Relaxed structures: NaLiTa2S4

Biaxial strain was applied to NaLiTa2S4 in the (0001) plane. Positive strain is tensile. The atoms and the rest of the lattice relaxed, so that the only stress is the imposed one.

NaLiTa2S4 (P-3m1), relaxed in LDA+SOC (our DFT code):
{"group": "P-3m1", "cell": {"a": 3.31, "c": 13.332}, "sites": [["Li", "1b", 0, 0, 0.5], ["Na", "1a", 0, 0, 0], ["S", "2d", "1/3", "2/3", 0.1476], ["S", "2d", "1/3", "2/3", 0.3801], ["Ta", "2c", 0, 0, 0.2636]]}

NaLiTa2S4 (P-3m1), relaxed in mBEEF (VASP):
{"group": "P-3m1", "cell": {"a": 3.354, "c": 13.437}, "sites": [["Li", "1b", 0, 0, 0.5], ["Na", "1a", 0, 0, 0], ["S", "2d", "1/3", "2/3", 0.1483], ["S", "2d", "1/3", "2/3", 0.3781], ["Ta", "2c", 0, 0, 0.2631]]}

NaLiTa2S4 (P-3m1), -0.5% biaxial strain in the (0001) plane, relaxed in HSE06 (our DFT code):
{"group": "P-3m1", "cell": {"a": 3.336, "c": 13.598}, "sites": [["Li", "1b", 0, 0, 0.5], ["Na", "1a", 0, 0, 0], ["S", "2d", "1/3", "2/3", 0.1483], ["S", "2d", "1/3", "2/3", 0.3785], ["Ta", "2c", 0, 0, 0.2632]]}

NaLiTa2S4 (P-3m1), -0.5% biaxial strain in the (0001) plane, relaxed in PBEsol (GPAW):
{"group": "P-3m1", "cell": {"a": 3.322, "c": 13.596}, "sites": [["Li", "1b", 0, 0, 0.5], ["Na", "1a", 0, 0, 0], ["S", "2d", "1/3", "2/3", 0.1481], ["S", "2d", "1/3", "2/3", 0.3783], ["Ta", "2c", 0, 0, 0.263]]}

NaLiTa2S4 (P-3m1), -0.5% biaxial strain in the (0001) plane, relaxed in r2SCAN (our DFT code):
{"group": "P-3m1", "cell": {"a": 3.353, "c": 13.586}, "sites": [["Li", "1b", 0, 0, 0.5], ["Na", "1a", 0, 0, 0], ["S", "2d", "1/3", "2/3", 0.1474], ["S", "2d", "1/3", "2/3", 0.3781], ["Ta", "2c", 0, 0, 0.2626]]}

NaLiTa2S4 (P-3m1), -0.5% biaxial strain in the (0001) plane, relaxed in LDA+SOC (our DFT code):
{"group": "P-3m1", "cell": {"a": 3.294, "c": 13.374}, "sites": [["Li", "1b", 0, 0, 0.5], ["Na", "1a", 0, 0, 0], ["S", "2d", "1/3", "2/3", 0.1475], ["S", "2d", "1/3", "2/3", 0.3801], ["Ta", "2c", 0, 0, 0.2636]]}

NaLiTa2S4 (P-3m1), -0.5% biaxial strain in the (0001) plane, relaxed in mBEEF (VASP):
{"group": "P-3m1", "cell": {"a": 3.337, "c": 13.474}, "sites": [["Li", "1b", 0, 0, 0.5], ["Na", "1a", 0, 0, 0], ["S", "2d", "1/3", "2/3", 0.1482], ["S", "2d", "1/3", "2/3", 0.3782], ["Ta", "2c", 0, 0, 0.2631]]}

NaLiTa2S4 (P-3m1), -1% biaxial strain in the (0001) plane, relaxed in HSE06 (our DFT code):
{"group": "P-3m1", "cell": {"a": 3.319, "c": 13.635}, "sites": [["Li", "1b", 0, 0, 0.5], ["Na", "1a", 0, 0, 0], ["S", "2d", "1/3", "2/3", 0.1482], ["S", "2d", "1/3", "2/3", 0.3786], ["Ta", "2c", 0, 0, 0.2632]]}

NaLiTa2S4 (P-3m1), -1% biaxial strain in the (0001) plane, relaxed in PBEsol (GPAW):
{"group": "P-3m1", "cell": {"a": 3.306, "c": 13.638}, "sites": [["Li", "1b", 0, 0, 0.5], ["Na", "1a", 0, 0, 0], ["S", "2d", "1/3", "2/3", 0.148], ["S", "2d", "1/3", "2/3", 0.3784], ["Ta", "2c", 0, 0, 0.263]]}

NaLiTa2S4 (P-3m1), -1% biaxial strain in the (0001) plane, relaxed in r2SCAN (our DFT code):
{"group": "P-3m1", "cell": {"a": 3.336, "c": 13.623}, "sites": [["Li", "1b", 0, 0, 0.5], ["Na", "1a", 0, 0, 0], ["S", "2d", "1/3", "2/3", 0.1473], ["S", "2d", "1/3", "2/3", 0.3782], ["Ta", "2c", 0, 0, 0.2626]]}

NaLiTa2S4 (P-3m1), -1% biaxial strain in the (0001) plane, relaxed in LDA+SOC (our DFT code):
{"group": "P-3m1", "cell": {"a": 3.277, "c": 13.417}, "sites": [["Li", "1b", 0, 0, 0.5], ["Na", "1a", 0, 0, 0], ["S", "2d", "1/3", "2/3", 0.1474], ["S", "2d", "1/3", "2/3", 0.3802], ["Ta", "2c", 0, 0, 0.2636]]}

NaLiTa2S4 (P-3m1), -1% biaxial strain in the (0001) plane, relaxed in mBEEF (VASP):
{"group": "P-3m1", "cell": {"a": 3.32, "c": 13.51}, "sites": [["Li", "1b", 0, 0, 0.5], ["Na", "1a", 0, 0, 0], ["S", "2d", "1/3", "2/3", 0.148], ["S", "2d", "1/3", "2/3", 0.3783], ["Ta", "2c", 0, 0, 0.263]]}

NaLiTa2S4 (P-3m1), -1.5% biaxial strain in the (0001) plane, relaxed in HSE06 (our DFT code):
{"group": "P-3m1", "cell": {"a": 3.302, "c": 13.673}, "sites": [["Li", "1b", 0, 0, 0.5], ["Na", "1a", 0, 0, 0], ["S", "2d", "1/3", "2/3", 0.1481], ["S", "2d", "1/3", "2/3", 0.3786], ["Ta", "2c", 0, 0, 0.2632]]}

NaLiTa2S4 (P-3m1), -1.5% biaxial strain in the (0001) plane, relaxed in PBEsol (GPAW):
{"group": "P-3m1", "cell": {"a": 3.289, "c": 13.681}, "sites": [["Li", "1b", 0, 0, 0.5], ["Na", "1a", 0, 0, 0], ["S", "2d", "1/3", "2/3", 0.1479], ["S", "2d", "1/3", "2/3", 0.3784], ["Ta", "2c", 0, 0, 0.2629]]}

NaLiTa2S4 (P-3m1), -1.5% biaxial strain in the (0001) plane, relaxed in r2SCAN (our DFT code):
{"group": "P-3m1", "cell": {"a": 3.319, "c": 13.661}, "sites": [["Li", "1b", 0, 0, 0.5], ["Na", "1a", 0, 0, 0], ["S", "2d", "1/3", "2/3", 0.1472], ["S", "2d", "1/3", "2/3", 0.3783], ["Ta", "2c", 0, 0, 0.2626]]}

NaLiTa2S4 (P-3m1), -1.5% biaxial strain in the (0001) plane, relaxed in LDA+SOC (our DFT code):
{"group": "P-3m1", "cell": {"a": 3.261, "c": 13.46}, "sites": [["Li", "1b", 0, 0, 0.5], ["Na", "1a", 0, 0, 0], ["S", "2d", "1/3", "2/3", 0.1473], ["S", "2d", "1/3", "2/3", 0.3802], ["Ta", "2c", 0, 0, 0.2635]]}

NaLiTa2S4 (P-3m1), -1.5% biaxial strain in the (0001) plane, relaxed in mBEEF (VASP):
{"group": "P-3m1", "cell": {"a": 3.303, "c": 13.526}, "sites": [["Li", "1b", 0, 0, 0.5], ["Na", "1a", 0, 0, 0], ["S", "2d", "1/3", "2/3", 0.1478], ["S", "2d", "1/3", "2/3", 0.3785], ["Ta", "2c", 0, 0, 0.263]]}

NaLiTa2S4 (P-3m1), -1.5% biaxial strain in the (0001) plane, other dimensions held, relaxed in HSE06 (our DFT code):
{"group": "P-3m1", "cell": {"a": 3.302, "c": 13.561}, "sites": [["Li", "1b", 0, 0, 0.5], ["Na", "1a", 0, 0, 0], ["S", "2d", "1/3", "2/3", 0.1475], ["S", "2d", "1/3", "2/3", 0.3794], ["Ta", "2c", 0, 0, 0.2633]]}

NaLiTa2S4 (P-3m1), -1.5% biaxial strain in the (0001) plane, other dimensions held, relaxed in PBEsol (GPAW):
{"group": "P-3m1", "cell": {"a": 3.289, "c": 13.555}, "sites": [["Li", "1b", 0, 0, 0.5], ["Na", "1a", 0, 0, 0], ["S", "2d", "1/3", "2/3", 0.1473], ["S", "2d", "1/3", "2/3", 0.3793], ["Ta", "2c", 0, 0, 0.2631]]}

NaLiTa2S4 (P-3m1), -1.5% biaxial strain in the (0001) plane, other dimensions held, relaxed in r2SCAN (our DFT code):
{"group": "P-3m1", "cell": {"a": 3.319, "c": 13.551}, "sites": [["Li", "1b", 0, 0, 0.5], ["Na", "1a", 0, 0, 0], ["S", "2d", "1/3", "2/3", 0.1466], ["S", "2d", "1/3", "2/3", 0.3791], ["Ta", "2c", 0, 0, 0.2627]]}

NaLiTa2S4 (P-3m1), -1.5% biaxial strain in the (0001) plane, other dimensions held, relaxed in LDA+SOC (our DFT code):
{"group": "P-3m1", "cell": {"a": 3.261, "c": 13.334}, "sites": [["Li", "1b", 0, 0, 0.5], ["Na", "1a", 0, 0, 0], ["S", "2d", "1/3", "2/3", 0.1467], ["S", "2d", "1/3", "2/3", 0.3812], ["Ta", "2c", 0, 0, 0.2637]]}

NaLiTa2S4 (P-3m1), -1.5% biaxial strain in the (0001) plane, other dimensions held, relaxed in mBEEF (VASP):
{"group": "P-3m1", "cell": {"a": 3.303, "c": 13.437}, "sites": [["Li", "1b", 0, 0, 0.5], ["Na", "1a", 0, 0, 0], ["S", "2d", "1/3", "2/3", 0.1475], ["S", "2d", "1/3", "2/3", 0.3793], ["Ta", "2c", 0, 0, 0.2633]]}
